Orthorhombic Rb2PdS2 from first principles

This crystal was built from K2PdS2 (Immm) by replacing K by Rb.

Method
The geometry is from r2SCAN (our DFT code, 500 eV cutoff) under symmetry constraints. Single-point runs followed with the hybrid HSE06 (our DFT code) and PBEsol+SOC (GPAW). Values from PBEsol (our DFT code) follow a separate relaxation.

Computing times, on virtual CPUs of a shared AMD EPYC server
Method | k-points | One run
r2SCAN (our DFT code) | 8×8×8 | 61 s on 1 CPU
PBEsol (our DFT code) | 8×8×8 | 30 s on 1 CPU
PBEsol+SOC (GPAW) | 8×8×8 | not given
rMGGAC (VASP) | 8×8×8 | not given
r2SCAN+D3(BJ) (our DFT code) | 8×8×8 | 26 s on 1 CPU
HSE06 (our DFT code) | 5×5×5 | 26 s on 2 CPUs
CAM-B3LYP (our DFT code) | 5×5×5 | 33 s on 2 CPUs
One run is the wall time to compute the 5-atom cell from scratch, at fixed geometry with those k-points, plus any analysis of its bands, orbitals and charges, which differs between methods.

The formation energy's elemental references include the S8 molecule.

Structure
{"space_group": "Immm (No. 71)", "abc_angstrom": [3.652, 7.366, 9.847], "angles": [90, 90, 90], "sites": [["S", "4g", 0, 0.2093, 0], ["Rb", "4i", 0, 0, 0.3097], ["Pd", "2b", 0.5, 0, 0]]}

Stability
At 0 K, r2SCAN finds no imaginary vibration at the zone centre.

Properties
Property | Method and value
Band gap (eV) | r2SCAN gives 1.32, HSE06 gives 2.25, PBEsol gives 1.05, PBEsol+SOC gives 0.99
Formation energy (eV/atom) | r2SCAN gives −1.078, PBEsol gives −0.936
Volume per atom (Å³) | r2SCAN gives 26.49, PBEsol gives 25.60
Mean static permittivity | r2SCAN gives 8.4, PBEsol gives 9.3
Bulk modulus (GPa) | PBEsol gives 36
Harmonic-mean electron mass (m_e) | r2SCAN gives 0.834, PBEsol gives 0.767
Mean electronic permittivity | r2SCAN gives 5.09, PBEsol gives 5.72
Shear modulus (GPa) | PBEsol gives 18

In r2SCAN the gap is indirect; the valence edge is mainly S p and Pd d; the conduction edge is mainly S p and Pd d. CAM-B3LYP typically makes a semiconductor's gap 2.5 eV too wide. The hybrid CAM-B3LYP in our DFT code disagrees on the band gap, giving 5.07 eV.